Computed properties of MgPbPt6O8 (Pm-3)

MgPbPt6O8 was derived from CaPt3O4 (Pm-3n) by replacing 50% of the Ca by Sr in an ordered pattern, then replacing Sr by Mg, then replacing Ca by Pb.

PBE: plane-wave DFT (VASP), gave the structure
MACE-MPA-0: machine-learned potential, relaxed for itself

Computing times, on virtual CPUs of a shared server
Method | k-points | One run
PBE (VASP) | 5×5×5 | 3 min on 1 CPU
TPSS (VASP) | 5×5×5 | 7.5 min on 2 CPUs
MACE-MPA-0 | n/a | under 1 s on 1 CPU
One run is the wall time to compute the 16-atom cell from scratch, at fixed geometry with those k-points, plus any analysis of its bands, orbitals and charges, which differs between methods.

The density of states is a broadened average over interpolated bands, and can be 20% or more from the value at the Fermi level itself.

Method | Formation energy (eV/atom) | Volume per atom (Å³) | Bulk modulus (GPa) | Density of states within 0.4 eV of E_F (states/eV per atom)
PBE | −0.694 | 12.51 | n/a | 0.25
MACE-MPA-0 | −0.838 | 12.38 | 184 | n/a

It has no band gap in PBE, and the states at the Fermi level are mainly Pt d. With 7×7×7 k-points in place of 5×5×5, PBE gives a density of states within 0.4 eV of E_F of 0.27 states/eV per atom. Local-orbital LDA in the program SIESTA disagrees on the formation energy, giving −1.104 eV/atom.

At 0 K, MACE-MPA-0 finds no imaginary vibration at the zone centre.

The crystal is cubic (Pm-3). Its primitive cell in extended XYZ format, in Å:
16
Lattice="0 -4.1367 4.1367 0 4.1367 4.1367 -5.8502 0 0" pbc="T T T"
O -1.339 0 1.894
O -1.339 2.243 4.137
O -4.511 0 1.894
O -4.511 2.243 4.137
O -1.339 -2.243 4.137
O -4.511 -2.243 4.137
O -1.339 0 6.38
O -4.511 0 6.38
Mg 0 0 0
Pb -2.925 0 4.137
Pt -1.435 2.068 2.068
Pt -4.415 2.068 2.068
Pt -2.925 -1.015 1.015
Pt 0 -1.054 3.083
Pt 0 1.054 5.19
Pt -2.925 -3.122 3.122